Relaxed structures: GeSi2

One point defect at a time was put into GeSi2: Si-on-Ge antisite (next to 1 Ge and 3 Si); Ge vacancy (next to 2 Ge and 2 Si). The perfect cell has 24 atoms. Its lattice was held, and the atoms relaxed.

GeSi2 (P-1), relaxed in PBE (GPAW):
{"group": "P-1", "cell": {"a": 3.939, "b": 6.812, "c": 10.403, "alpha": 109.04, "beta": 100.91, "gamma": 90.0}, "sites": [["Ge", "2i", 0.2279, 0.5644, 0.4558], ["Ge", "2i", 0.4359, 0.4356, 0.8721], ["Si", "2i", 0.0624, 0.0616, 0.1247], ["Si", "2i", 0.1034, 0.4313, 0.2064], ["Si", "2i", 0.2708, 0.9406, 0.5416], ["Si", "2i", 0.3948, 0.0566, 0.7897]]}

A neutral Si-on-Ge antisite (next to 1 Ge and 3 Si) in GeSi2 (P-1), 24-atom cell, relaxed in PBE (GPAW):
24
Lattice="-2.2668 3.9387 6.4233 2.2668 3.9387 -6.4233 -10.2149 -1.9694 -0.0051" pbc="T T T"
Si -6.831 1.998 -3.645
Ge -3.369 3.943 -3.627
Ge -7.921 0 -2.802
Ge -4.57 1.975 -2.798
Si -7.919 3.939 -2.803
Si -1.121 3.944 -2.771
Si -7.94 0 -0.368
Si -1.135 0.001 -0.399
Si -4.544 1.97 -0.378
Si -7.942 3.939 -0.404
Si -1.134 3.938 -0.397
Si -4.548 5.908 -0.383
Si -5.667 0 0.379
Si -9.081 1.968 0.391
Si -2.27 1.969 0.371
Si -5.672 3.939 0.37
Si -9.081 5.909 0.391
Si -2.275 5.908 0.363
Si -9.103 1.942 2.777
Ge -2.254 1.97 2.812
Ge -5.655 3.935 2.79
Ge -2.297 5.906 2.798
Ge -6.848 1.964 3.623
Si -3.4 3.933 3.648

A neutral Ge vacancy (next to 2 Ge and 2 Si) in GeSi2 (P-1), 24-atom cell, spin-polarized, relaxed in PBE (GPAW):
23
Lattice="-2.2668 3.9387 6.4233 2.2668 3.9387 -6.4233 -10.2149 -1.9694 -0.0051" pbc="T T T"
Si -6.758 2.005 -6.002
Ge 0.024 2.009 -3.63
Si -6.456 2.075 -3.609
Ge -3.656 3.638 -3.591
Ge -7.789 0.131 -2.846
Ge -7.873 3.913 -2.829
Si -1.289 3.863 -2.791
Si -7.941 0.03 -0.422
Si -1.109 0.004 -0.369
Si -1.154 3.936 -0.41
Si -7.95 3.962 -0.393
Si -4.55 5.924 -0.421
Si -4.583 1.961 -0.234
Si -5.709 -0.028 0.391
Si -9.086 1.986 0.372
Si -2.286 1.965 0.367
Si -5.684 3.969 0.354
Si -2.28 5.914 0.354
Ge -2.355 1.902 2.81
Si -9.11 2.004 2.755
Ge -5.68 4 2.8
Ge -6.835 1.925 3.577
Si -3.366 3.962 3.661
